Monoclinic Sn3GeSe4 from first principles

Sn3GeSe4 was modelled from Sn3GeO4 (Cm; itself made from SnO by substitution) by replacing O by Se.

Method
We optimised the atoms and lattice with plane-wave rev-vdW-DF2 in VASP, keeping the symmetry. We then ran the hybrid HSE06@PBE (GPAW) and PBEsol (Quantum ESPRESSO) on the result.

Computing times, on virtual CPUs of a shared server
Method | k-points | One run
rev-vdW-DF2 (VASP) | 7×7×2 | not given
PBEsol (Quantum ESPRESSO) | 7×7×2 | 5.6 min on 4 CPUs
r2SCAN (VASP) | 7×7×2 | not given
HSE06@PBE (GPAW) | 4×4×1 | not given
One run is the wall time to compute the 8-atom cell from scratch, at fixed geometry with those k-points, plus any analysis of its bands, orbitals and charges, which differs between methods.

An atom moved by 0.9 Å as the cell relaxed, so its bonds may not be those that it was built with. The cell's proportions changed by 27% as it relaxed. The HSE06@PBE k-mesh misses a band edge, which was reached by a step of 0.14 eV along the rev-vdW-DF2 bands.

Structure
data_Sn3GeSe4
_symmetry_space_group_name_H-M 'Cm'
_symmetry_Int_Tables_number 8
_cell_length_a 5.975
_cell_length_b 5.946
_cell_length_c 11.997
_cell_angle_alpha 90
_cell_angle_beta 90.84
_cell_angle_gamma 90
loop_
_atom_site_label
_atom_site_fract_x
_atom_site_fract_y
_atom_site_fract_z
Se1 0.4894 0 0.9913
Se2 0.5033 0 0.5063
Se3 0.9901 0 0.2456
Se4 0.9719 0 0.7424
Ge1 0.5329 0 0.7294
Sn1 0.997 0 0.9822
Sn2 0.0114 0 0.4888
Sn3 0.5041 0 0.2309

Sn has 6 Se at 2.87 to 3.30 Å; Ge has 6 Se at 2.63 to 3.36 Å.

Properties
Property | Method and value
Band gap (eV) | HSE06@PBE gives 0.00, PBEsol gives 0.07
Formation energy (eV/atom) | rev-vdW-DF2 gives −0.404
Volume per atom (Å³) | rev-vdW-DF2 gives 26.64